RbCaSbBr6 (P-31m)

RbCaSbBr6 was modelled from RbCaSbI6 (P312) by replacing I by Br, then rearranging the Ca and Sb atoms into a pattern of space group P-31m.

VASP relaxed the cell in HSE06, with PBE PAW potentials (Ca_sv, Br, Rb_sv, Sb_GW), a 450 eV cutoff, Gaussian smearing of 0.02 eV, 25% exact exchange screened at 0.2 1/Å, and energies, forces and stresses corrected to twice the k-points along each axis by r2SCAN's change. That geometry also served for G0W0@r2SCAN (VASP).

Computing times, on virtual CPUs of a shared Intel Xeon server
Method | k-points | One run
HSE06 (VASP) | 2×2×1 | 4.8 min on 4 CPUs
r2SCAN (VASP) | 4×4×2 | 4.2 min on 4 CPUs
r2SCAN+rVV10 (VASP) | 4×4×2 | 11 min on 2 CPUs
HLE17 (VASP) | 4×4×2 | 39 min on 2 CPUs
PBEsol0 (VASP) | 2×2×1 | 2 min on 6 CPUs
G0W0@r2SCAN (VASP) | 2×2×1 | 17 min on 16 CPUs
evGW0@r2SCAN (VASP) | 2×2×1 | 15 min on 16 CPUs
One run is the wall time to compute the 18-atom cell from scratch, at fixed geometry with those k-points, plus any analysis of its bands, orbitals and charges, which differs between methods. Semilocal runs correct the energies, forces and stresses of HSE06 (VASP) for a coarse k-mesh, and a single run's time leaves them out.

A machine-learned potential finds that this structure, once disturbed, distorts and gains at least 18 meV per atom. The G0W0@r2SCAN gap is rough, as its basis and k-mesh aren't fully converged. Spin-orbit coupling is left out of the properties listed below, though the crystal holds Sb. The formation energy's elemental references include the Br2 molecule. The HSE06 k-mesh is coarse, which can put its gap about 0.05 eV off.

The crystal is trigonal (P-31m). Its primitive cell in extended XYZ format, in Å:
18
Lattice="7.5282 0 0 -3.7641 6.5196 0 0 0 14.6341" pbc="T T T"
Ca 0 4.346 3.659
Ca 3.764 2.173 3.659
Sb 0 4.346 10.976
Sb 3.764 2.173 10.976
Rb 0 0 0.76
Rb 0 0 6.557
Br 3.045 0 5.425
Br 2.85 0 12.562
Br -1.523 2.637 5.425
Br -1.425 2.469 12.562
Br 2.241 3.882 5.425
Br 2.339 4.051 12.562
Br -2.241 3.882 1.892
Br -2.339 4.051 9.389
Br 4.483 0 1.892
Br 4.678 0 9.389
Br 1.523 2.637 1.892
Br 1.425 2.469 9.389

Method | Band gap (eV) | Formation energy (eV/atom) | Volume per atom (Å³)
HSE06 | 1.76 | −1.458 | 39.90
G0W0@r2SCAN | 3.04 | n/a | n/a

In HSE06 the gap is indirect; the valence edge is mainly Br p. The self-consistent evGW0@r2SCAN in the program VASP gives a band gap of 3.34 eV. LDA in the program Quantum ESPRESSO disagrees on the band gap, giving 0.78 eV. HLE17 in the program VASP disagrees on the band gap, giving 0.91 eV.

At 0 K, the machine-learned potential PET-OMat-S finds it unstable, with imaginary vibration at the zone centre (down to 70i cm⁻¹). In HSE06 another ordering, of space group P-31c, lies 70 meV/atom lower.